Relaxed structures: YbBr2

Films of YbBr2 with (010) faces were cut to different thicknesses. Each has the bulk's composition, and bare surfaces. The in-plane lattice was held at the bulk's, and all atoms relaxed.

The (010) surface of YbBr2 (Pnnm), 6.8 Å film, relaxed in HSE06 (VASP):
6
Lattice="4.3175 0 0 0 6.5998 0 0 0 18.5571" pbc="T T F"
Br 2.159 5.239 6.31
Yb 0 6.367 7.672
Br 2.159 1.594 8.486
Br 0 4.894 10.071
Yb 2.159 3.067 10.885
Br 0 1.939 12.247

The (010) surface of YbBr2 (Pnnm), 6.8 Å film, relaxed in PBEsol (VASP):
6
Lattice="4.2226 0 0 0 6.4433 0 0 0 18.5571" pbc="T T F"
Br 2.111 5.048 6.385
Yb 0 6.224 7.711
Br 2.111 1.615 8.445
Br 0 4.836 10.113
Yb 2.111 3.002 10.846
Br 0 1.826 12.173

The (010) surface of YbBr2 (Pnnm), 6.8 Å film, relaxed in r2SCAN (VASP):
6
Lattice="4.2539 0 0 0 6.5131 0 0 0 18.5571" pbc="T T F"
Br 2.127 5.121 6.344
Yb 0 6.293 7.685
Br 2.127 1.612 8.471
Br 0 4.868 10.086
Yb 2.127 3.036 10.872
Br 0 1.865 12.213

The (010) surface of YbBr2 (Pnnm), 10.2 Å film, relaxed in HSE06 (VASP):
9
Lattice="4.3175 0 0 0 6.5998 0 0 0 21.9413" pbc="T T F"
Br 2.159 5.49 6.217
Yb 0 6.564 7.623
Br 2.159 1.709 8.574
Br 0 4.885 9.912
Yb 2.159 3.3 10.971
Br 0 1.715 12.029
Br 2.159 4.89 13.367
Yb 0 0.036 14.318
Br 2.159 1.11 15.724

The (010) surface of YbBr2 (Pnnm), 10.2 Å film, relaxed in PBEsol (VASP):
9
Lattice="4.2226 0 0 0 6.4433 0 0 0 21.9413" pbc="T T F"
Br 2.111 5.283 6.315
Yb 0 6.415 7.679
Br 2.111 1.727 8.564
Br 0 4.824 9.972
Yb 2.111 3.222 10.971
Br 0 1.619 11.969
Br 2.111 4.716 13.378
Yb 0 0.028 14.263
Br 2.111 1.16 15.627

The (010) surface of YbBr2 (Pnnm), 10.2 Å film, relaxed in r2SCAN (VASP):
9
Lattice="4.2539 0 0 0 6.5131 0 0 0 21.9413" pbc="T T F"
Br 2.127 5.349 6.26
Yb 0 6.476 7.638
Br 2.127 1.718 8.565
Br 0 4.858 9.935
Yb 2.127 3.257 10.971
Br 0 1.655 12.006
Br 2.127 4.795 13.376
Yb 0 0.037 14.303
Br 2.127 1.164 15.681

The (010) surface of YbBr2 (Pnnm), 13.5 Å film, relaxed in HSE06 (VASP):
12
Lattice="4.3175 0 0 0 6.5998 0 0 0 25.3255" pbc="T T F"
Br 2.159 5.402 6.178
Yb 0 6.463 7.593
Br 2.159 1.597 8.565
Br 0 4.773 9.868
Yb 2.159 3.196 10.946
Br 0 1.668 12.068
Br 2.159 4.968 13.258
Yb 0 6.496 14.38
Br 2.159 1.473 15.458
Br 0 4.897 16.76
Yb 2.159 3.163 17.732
Br 0 2.102 19.147

The (010) surface of YbBr2 (Pnnm), 13.5 Å film, relaxed in PBEsol (VASP):
12
Lattice="4.2226 0 0 0 6.4433 0 0 0 25.3255" pbc="T T F"
Br 2.111 5.199 6.301
Yb 0 6.318 7.675
Br 2.111 1.626 8.571
Br 0 4.723 9.961
Yb 2.111 3.119 10.968
Br 0 1.566 12.032
Br 2.111 4.788 13.293
Yb 0 6.341 14.357
Br 2.111 1.502 15.364
Br 0 4.848 16.754
Yb 2.111 3.097 17.651
Br 0 1.977 19.024

The (010) surface of YbBr2 (Pnnm), 13.5 Å film, relaxed in r2SCAN (VASP):
12
Lattice="4.2539 0 0 0 6.5131 0 0 0 25.3255" pbc="T T F"
Br 2.127 5.262 6.234
Yb 0 6.383 7.616
Br 2.127 1.619 8.558
Br 0 4.761 9.905
Yb 2.127 3.161 10.951
Br 0 1.61 12.047
Br 2.127 4.866 13.279
Yb 0 6.418 14.375
Br 2.127 1.505 15.42
Br 0 4.875 16.768
Yb 2.127 3.127 17.709
Br 0 2.005 19.091

The (010) surface of YbBr2 (Pnnm), 16.9 Å film, relaxed in HSE06 (VASP):
15
Lattice="4.3175 0 0 0 6.5998 0 0 0 28.7096" pbc="T T F"
Br 2.159 5.5 6.145
Yb 0 6.556 7.564
Br 2.159 1.683 8.547
Br 0 4.861 9.833
Yb 2.159 3.292 10.922
Br 0 1.772 12.057
Br 2.159 5.078 13.217
Yb 0 0 14.355
Br 2.159 1.522 15.492
Br 0 4.828 16.653
Yb 2.159 3.307 17.788
Br 0 1.739 18.876
Br 2.159 4.917 20.163
Yb 0 0.044 21.145
Br 2.159 1.1 22.565

The (010) surface of YbBr2 (Pnnm), 16.9 Å film, relaxed in PBEsol (VASP):
15
Lattice="4.2226 0 0 0 6.4433 0 0 0 28.7096" pbc="T T F"
Br 2.111 5.293 6.299
Yb 0 6.412 7.674
Br 2.111 1.716 8.577
Br 0 4.815 9.957
Yb 2.111 3.216 10.97
Br 0 1.666 12.041
Br 2.111 4.889 13.286
Yb 0 0 14.355
Br 2.111 1.554 15.424
Br 0 4.778 16.669
Yb 2.111 3.228 17.739
Br 0 1.628 18.752
Br 2.111 4.728 20.132
Yb 0 0.031 21.036
Br 2.111 1.15 22.41

The (010) surface of YbBr2 (Pnnm), 16.9 Å film, relaxed in r2SCAN (VASP):
15
Lattice="4.2539 0 0 0 6.5131 0 0 0 28.7096" pbc="T T F"
Br 2.127 5.359 6.208
Yb 0 6.474 7.595
Br 2.127 1.706 8.543
Br 0 4.849 9.881
Yb 2.127 3.254 10.933
Br 0 1.708 12.04
Br 2.127 4.964 13.25
Yb 0 0 14.355
Br 2.127 1.549 15.46
Br 0 4.805 16.669
Yb 2.127 3.259 17.777
Br 0 1.664 18.828
Br 2.127 4.807 20.167
Yb 0 0.039 21.115
Br 2.127 1.154 22.502
